Crystal record: Cr3Zn (Cmmm)

This crystal was built from V3Cu (Cmmm) by replacing V by Cr, then replacing Cu by Zn.

The geometry is from r2SCAN (our DFT code, 500 eV cutoff) under symmetry constraints. Values from the hybrid HSE06 (our DFT code) and PBEsol (our DFT code) follow a separate relaxation.

Computing times, on virtual CPUs of a shared AMD EPYC server
Method | k-points | One run
r2SCAN (our DFT code) | 17×17×5 | 54 s on 1 CPU
PBEsol (our DFT code) | 17×17×5 | 45 s on 1 CPU
MS-PBEl (VASP) | 17×17×5 | not given
r2SCAN (our DFT code, second run) | 17×17×5 | 33 s on 1 CPU
HSE06 (our DFT code) | 14×14×4 | 52 s on 4 CPUs
RPA@r2SCAN (VASP) | n/a | not given
One run is the wall time to compute the 4-atom cell from scratch, at fixed geometry with those k-points, plus any analysis of its bands, orbitals and charges, which differs between methods. The RPA's time for a cell covers about twenty starts of its program, on the primitive cell and several k-meshes, which count as one run.

The properties listed below are for a state with no moment on Cr. Bulk Cr3Zn was computed without spin, since parallel spins gain little or nothing in it. At its relaxed geometry under PBEsol, an antiparallel start keeps its moments and ends about 10 meV per magnetic atom lower, which may be the k-mesh's error, so whether it is magnetic is left open. HSE06 tends to make a metal's bands too wide and its moments too large, so a GGA is often nearer to measurement. The density of states is a broadened average over interpolated bands, and can be 20% or more from the value at the Fermi level itself.

Property | r2SCAN | HSE06 | PBEsol
Formation energy (eV/atom) | 0.308 | 0.919 | 0.116
Volume per atom (Å³) | 11.84 | 11.74 | 11.67
Bulk modulus (GPa) | n/a | n/a | 222
Density of states at E_F (states/eV per atom) | 0.57 | 0.37 | 0.67
Shear modulus (GPa) | n/a | n/a | 86
Debye temperature from elasticity (K) | n/a | n/a | 486

It has no band gap in r2SCAN, and the states at the Fermi level are mainly Cr d. It has none in HSE06 either. The machine-learned potential SevenNet-0 disagrees on the shear modulus, giving 37 GPa.

At 0 K, PBEsol finds no imaginary vibration at the zone centre, though the machine-learned potential SevenNet-0 finds it unstable, with imaginary vibration in a supercell of 64 atoms (down to 91i cm⁻¹). In r2SCAN it is unstable against its elements. The RPA's numerical error is about 5 meV per atom in a crystal with a clear gap and 15 in one without, or at times three times that, so it doesn't resolve smaller differences. Its formation energies count from magnetic elements whose own energies can be 0.1 to 0.2 eV per atom off. In RPA@r2SCAN (VASP), at the r2SCAN geometry, this crystal's formation energy from the elements is 0.076 eV/atom.

The crystal is orthorhombic, Cmmm (No. 65), with a = 2.895 Å, b = 3.973 Å, c = 8.232 Å. Its sites are Cr 2a (0, 0, 0), 4l (0, 1/2, 0.238); Zn 2d (0, 0, 1/2).